Relaxed structures: CaAl2O4

In CaAl2O4, one Al atom in 8 (site 1 of 2) was replaced by Sn or Pb. All runs used one cell of 28 atoms, in which the atoms and the lattice relaxed.

Sn substituting for Al (site 1 of 2) in CaAl2O4 (P21/m), 1 in 8, spin-polarized, relaxed in HSE06:
28
Lattice="-5.715 3.804 0.0099 5.715 3.804 -0.0099 1.4255 -3.804 -7.0137" pbc="T T T"
O -0.654 -0.951 -6.531
O 5.005 -0.951 -6.475
O 2.076 2.853 -6.504
O 2.123 -0.951 -6.449
Al -3.584 0.925 -6.193
Al 2.131 0.976 -6.203
Al 4.988 0.948 -6.093
Al -0.727 0.954 -6.083
O -2.205 0.914 -4.859
O 0.753 0.955 -4.893
O 3.51 0.988 -4.869
O 0.753 4.751 -4.893
Ca 2.149 -0.951 -4.111
Ca 2.138 2.853 -3.95
Ca -0.713 0.942 -3.034
Ca -0.713 4.764 -3.034
O 0.337 -0.951 -2.276
O -1.75 2.853 -2.303
O 0.77 2.853 -2.051
O 3.526 2.853 -2.081
Sn -3.542 2.853 -1.112
Al -0.628 2.853 -0.787
Al 2.163 2.853 -0.848
Al 4.893 2.853 -0.795
O -0.709 0.949 -0.496
O -0.709 4.757 -0.496
O 2.146 4.676 -0.391
O -3.569 4.834 -0.382

Sn substituting for Al (site 1 of 2) in CaAl2O4 (P21/m), 1 in 8, spin-polarized, relaxed in PBEsol:
28
Lattice="-5.7176 3.8121 0.0075 5.7176 3.8121 -0.0075 1.4233 -3.8121 -7.0012" pbc="T T T"
O -0.648 -0.953 -6.502
O 5.007 -0.953 -6.456
O 2.065 2.859 -6.475
O 2.121 -0.953 -6.429
Al -3.589 0.928 -6.176
Al 2.128 0.978 -6.183
Al 4.988 0.95 -6.071
Al -0.73 0.956 -6.064
O 0.752 0.957 -4.868
O 0.752 4.761 -4.868
O -2.213 0.917 -4.834
O 3.504 0.989 -4.841
Ca 2.143 -0.953 -4.098
Ca 2.137 2.859 -3.94
Ca -0.718 0.943 -3.036
Ca -0.718 4.775 -3.036
O 0.349 -0.953 -2.305
O -1.76 2.859 -2.331
O 0.765 2.859 -2.064
O 3.536 2.859 -2.095
Sn -3.543 2.859 -1.117
Al 2.166 2.859 -0.853
Al -0.632 2.859 -0.793
Al 4.901 2.859 -0.798
O -0.708 0.951 -0.507
O -0.708 4.767 -0.507
O 2.149 4.679 -0.39
O -3.568 4.851 -0.382

Sn substituting for Al (site 1 of 2) in CaAl2O4 (P21/m), 1 in 8, spin-polarized, relaxed in r2SCAN:
28
Lattice="-5.7274 3.7987 0.0096 5.7274 3.7987 -0.0096 1.4283 -3.7987 -7.0189" pbc="T T T"
O -0.656 -0.95 -6.533
O 2.126 -0.95 -6.452
O 5.016 -0.95 -6.478
O 2.08 2.849 -6.507
Al -3.592 0.925 -6.196
Al 2.135 0.975 -6.206
Al 4.998 0.948 -6.094
Al -0.729 0.952 -6.084
O -2.212 0.913 -4.86
O 0.754 0.953 -4.894
O 3.516 0.986 -4.87
O 0.754 4.745 -4.894
Ca 2.152 -0.95 -4.105
Ca 2.142 2.849 -3.95
Ca -0.715 0.941 -3.042
Ca -0.715 4.757 -3.042
O 0.336 -0.95 -2.281
O -1.75 2.849 -2.308
O 0.771 2.849 -2.055
O 3.536 2.849 -2.085
Sn -3.551 2.849 -1.122
Al 2.169 2.849 -0.853
Al -0.63 2.849 -0.789
Al 4.904 2.849 -0.796
O -0.709 0.948 -0.499
O -0.709 4.75 -0.499
O 2.151 4.668 -0.391
O -3.577 4.829 -0.381

Pb substituting for Al (site 1 of 2) in CaAl2O4 (P21/m), 1 in 8, spin-polarized, relaxed in HSE06:
28
Lattice="-5.7387 3.8233 0.011 5.7387 3.8233 -0.011 1.4328 -3.8233 -7.0494" pbc="T T T"
O -0.603 -0.956 -6.53
O 2.129 -0.956 -6.474
O 5.035 -0.956 -6.494
O 2.037 2.867 -6.5
Al -3.603 0.911 -6.222
Al 2.136 1 -6.233
Al -0.727 0.951 -6.107
Al 5.012 0.96 -6.118
O -2.222 0.91 -4.874
O 0.757 0.956 -4.916
O 3.517 1.002 -4.885
O 0.757 4.778 -4.916
Ca 2.147 -0.956 -4.2
Ca 2.143 2.867 -3.963
Ca -0.721 0.944 -3.064
Ca -0.721 4.791 -3.064
O -1.708 2.867 -2.374
O 0.299 -0.956 -2.346
O 3.535 2.867 -2.073
O 0.785 2.867 -2.043
Pb -3.552 2.867 -1.187
Al -0.613 2.867 -0.783
Al 2.175 2.867 -0.826
Al 4.901 2.867 -0.788
O -0.706 0.952 -0.506
O -0.706 4.783 -0.506
O 2.157 4.668 -0.354
O -3.581 4.891 -0.342

Pb substituting for Al (site 1 of 2) in CaAl2O4 (P21/m), 1 in 8, spin-polarized, relaxed in PBEsol:
28
Lattice="-5.7448 3.8296 0.0078 5.7448 3.8296 -0.0078 1.4303 -3.8296 -7.0362" pbc="T T T"
O -0.601 -0.957 -6.502
O 2.127 -0.957 -6.454
O 5.037 -0.957 -6.473
O 2.028 2.872 -6.474
Al -3.611 0.914 -6.205
Al 2.134 1.001 -6.213
Al -0.731 0.952 -6.088
Al 5.013 0.963 -6.096
O -2.232 0.912 -4.851
O 0.756 0.958 -4.89
O 3.513 1.003 -4.859
O 0.756 4.787 -4.89
Ca 2.142 -0.957 -4.183
Ca 2.142 2.872 -3.951
Ca -0.726 0.943 -3.066
Ca -0.726 4.801 -3.066
O 0.298 -0.957 -2.37
O -1.706 2.872 -2.399
O 0.784 2.872 -2.055
O 3.544 2.872 -2.087
Pb -3.556 2.872 -1.196
Al -0.617 2.872 -0.79
Al 2.179 2.872 -0.832
Al 4.911 2.872 -0.791
O -0.707 0.954 -0.515
O -0.707 4.79 -0.515
O 2.162 4.67 -0.352
O -3.583 4.904 -0.344

Pb substituting for Al (site 1 of 2) in CaAl2O4 (P21/m), 1 in 8, spin-polarized, relaxed in r2SCAN:
28
Lattice="-5.7528 3.8191 0.0098 5.7528 3.8191 -0.0098 1.4347 -3.8191 -7.0565" pbc="T T T"
O -0.604 -0.955 -6.532
O 2.131 -0.955 -6.478
O 5.048 -0.955 -6.498
O 2.039 2.864 -6.503
Al -3.613 0.911 -6.228
Al 2.14 0.999 -6.238
Al -0.732 0.949 -6.11
Al 5.021 0.961 -6.12
O -2.231 0.909 -4.877
O 0.757 0.955 -4.919
O 3.522 1 -4.887
O 0.757 4.773 -4.919
Ca 2.146 -0.955 -4.195
Ca 2.146 2.864 -3.964
Ca -0.724 0.942 -3.074
Ca -0.724 4.787 -3.074
O 0.293 -0.955 -2.356
O -1.702 2.864 -2.383
O 3.545 2.864 -2.076
O 0.789 2.864 -2.046
Pb -3.56 2.864 -1.201
Al -0.615 2.864 -0.785
Al 2.182 2.864 -0.831
Al 4.914 2.864 -0.788
O -0.706 0.951 -0.509
O -0.706 4.777 -0.509
O 2.163 4.659 -0.35
O -3.59 4.889 -0.34
